Computed properties of Mg3Cd2ZnO6 (Amm2)

Mg3Cd2ZnO6 was built from Mg3Sn2ZnO6 (Pm; itself made from SnO by substitution) by replacing Sn by Cd.

Method
We optimised the atoms and lattice with plane-wave rVV10 in our DFT code, keeping the symmetry. We then ran the hybrid HSE06 (our DFT code) on the result. For comparison we relaxed it with r2SCAN+rVV10 (our DFT code).

Computing times, on virtual CPUs of a shared AMD EPYC server
Method | k-points | One run
rVV10 (our DFT code) | 9×8×3 | 96 s on 1 CPU
r2SCAN+rVV10 (our DFT code) | 9×8×3 | 74 s on 1 CPU
mTASK (VASP) | 9×8×3 | not given
B3LYP (our DFT code) | 5×4×2 | 95 s on 1 CPU
HSE06 (our DFT code) | 9×8×3 | 2.9 min on 6 CPUs
HSE06 (VASP) | 10×8×4 | not given
One run is the wall time to compute the 12-atom cell from scratch, at fixed geometry with those k-points, plus any analysis of its bands, orbitals and charges, which differs between methods. HSE06 (VASP) takes its exact exchange from every second k-point along each axis.

The cell's proportions changed by 25% as it relaxed. The geometry comes from the rVV10 functional, which tends to make lattice constants too large, by up to about 3%.

Structure
The crystal is orthorhombic (Amm2). Its primitive cell in POSCAR format:
Mg3Cd2ZnO6
1.0
3.5507 0 -0.379
0 4.5319 0
-0.7562 0 9.7389
O Mg Zn Cd
6 3 1 2
Direct
0.4019 0.5 0.2205
0.2915 0 0.9994
0.053 0.5 0.5228
0.9476 0 0.312
0.7079 0.5 0.8323
0.5979 0 0.6126
0.9483 0.5 0.3133
0.0518 0 0.5203
0.6021 0.5 0.6209
0.3976 0 0.212
0.2849 0.5 0.9862
0.7156 0 0.8476

Stability
At 0 K, rVV10 finds a vibration that is very soft or unstable, though r2SCAN+rVV10 finds no imaginary vibration at the zone centre.

Properties
Band gap (eV): rVV10 gives 0.75, HSE06 gives 2.27, r2SCAN+rVV10 gives 1.27
Formation energy (eV/atom): rVV10 gives −2.037, r2SCAN+rVV10 gives −2.117
Volume per atom (Å³): rVV10 gives 12.95, r2SCAN+rVV10 gives 12.35
Bulk modulus (GPa): r2SCAN+rVV10 gives 137
Harmonic-mean electron mass (m_e): rVV10 gives 0.238, HSE06 gives 0.310, r2SCAN+rVV10 gives 0.294

In rVV10 the gap is indirect; the valence edge is mainly O p.